Relaxed structures: PtSb

Biaxial strain was applied to PtSb in the (0001) plane. Positive strain is tensile. The atoms and the rest of the lattice relaxed, so that the only stress is the imposed one.

PtSb (P63/mmc), relaxed in SCAN (VASP):
{"group": "P6_3/mmc", "cell": {"a": 4.162, "c": 5.422}, "sites": [["Pt", "2a", 0, 0, 0], ["Sb", "2c", "1/3", "2/3", 0.25]]}

PtSb (P63/mmc), -2% biaxial strain in the (0001) plane, relaxed in r2SCAN (VASP):
{"group": "P6_3/mmc", "cell": {"a": 4.092, "c": 5.654}, "sites": [["Pt", "2a", 0, 0, 0], ["Sb", "2c", "1/3", "2/3", 0.25]]}

PtSb (P63/mmc), -2% biaxial strain in the (0001) plane, relaxed in PBE (VASP):
{"group": "P6_3/mmc", "cell": {"a": 4.137, "c": 5.666}, "sites": [["Pt", "2a", 0, 0, 0], ["Sb", "2c", "1/3", "2/3", 0.25]]}

PtSb (P63/mmc), -1% biaxial strain in the (0001) plane, relaxed in r2SCAN (VASP):
{"group": "P6_3/mmc", "cell": {"a": 4.134, "c": 5.588}, "sites": [["Pt", "2a", 0, 0, 0], ["Sb", "2c", "1/3", "2/3", 0.25]]}

PtSb (P63/mmc), -1% biaxial strain in the (0001) plane, relaxed in PBE (VASP):
{"group": "P6_3/mmc", "cell": {"a": 4.179, "c": 5.602}, "sites": [["Pt", "2a", 0, 0, 0], ["Sb", "2c", "1/3", "2/3", 0.25]]}

PtSb (P63/mmc), +1% biaxial strain in the (0001) plane, relaxed in r2SCAN (VASP):
{"group": "P6_3/mmc", "cell": {"a": 4.217, "c": 5.485}, "sites": [["Pt", "2a", 0, 0, 0], ["Sb", "2c", "1/3", "2/3", 0.25]]}

PtSb (P63/mmc), +1% biaxial strain in the (0001) plane, relaxed in PBE (VASP):
{"group": "P6_3/mmc", "cell": {"a": 4.264, "c": 5.505}, "sites": [["Pt", "2a", 0, 0, 0], ["Sb", "2c", "1/3", "2/3", 0.25]]}

PtSb (P63/mmc), +2% biaxial strain in the (0001) plane, relaxed in r2SCAN (VASP):
{"group": "P6_3/mmc", "cell": {"a": 4.259, "c": 5.446}, "sites": [["Pt", "2a", 0, 0, 0], ["Sb", "2c", "1/3", "2/3", 0.25]]}

PtSb (P63/mmc), +2% biaxial strain in the (0001) plane, relaxed in PBE (VASP):
{"group": "P6_3/mmc", "cell": {"a": 4.306, "c": 5.469}, "sites": [["Pt", "2a", 0, 0, 0], ["Sb", "2c", "1/3", "2/3", 0.25]]}

PtSb (P63/mmc), +2% biaxial strain in the (0001) plane, relaxed in SCAN (VASP):
{"group": "P6_3/mmc", "cell": {"a": 4.245, "c": 5.356}, "sites": [["Pt", "2a", 0, 0, 0], ["Sb", "2c", "1/3", "2/3", 0.25]]}

PtSb (P63/mmc), +2% biaxial strain in the (0001) plane, other dimensions held, relaxed in r2SCAN (VASP):
{"group": "P6_3/mmc", "cell": {"a": 4.259, "c": 5.532}, "sites": [["Pt", "2a", 0, 0, 0], ["Sb", "2c", "1/3", "2/3", 0.25]]}

PtSb (P63/mmc), +2% biaxial strain in the (0001) plane, other dimensions held, relaxed in PBE (VASP):
{"group": "P6_3/mmc", "cell": {"a": 4.306, "c": 5.549}, "sites": [["Pt", "2a", 0, 0, 0], ["Sb", "2c", "1/3", "2/3", 0.25]]}
